Relaxed structures: Al3InP4

The Al and In atoms of Al3InP4 were arranged in different patterns on the sites that they share. All patterns used one cell of 16 atoms with 8 of these sites, and the atoms and the lattice relaxed.

Al3InP4 (Amm2), Ima2 order, relaxed in PBE (VASP):
{"group": "Amm2", "cell": {"a": 3.968, "b": 7.943, "c": 11.231}, "sites": [["Al", "2a", 0, 0, 0], ["Al", "4e", 0.5, 0.2495, 0.2501], ["In", "2a", 0, 0, 0.4993], ["P", "2b", 0.5, 0, 0.125], ["P", "2b", 0.5, 0, 0.6369], ["P", "4d", 0, 0.2388, 0.8693]]}
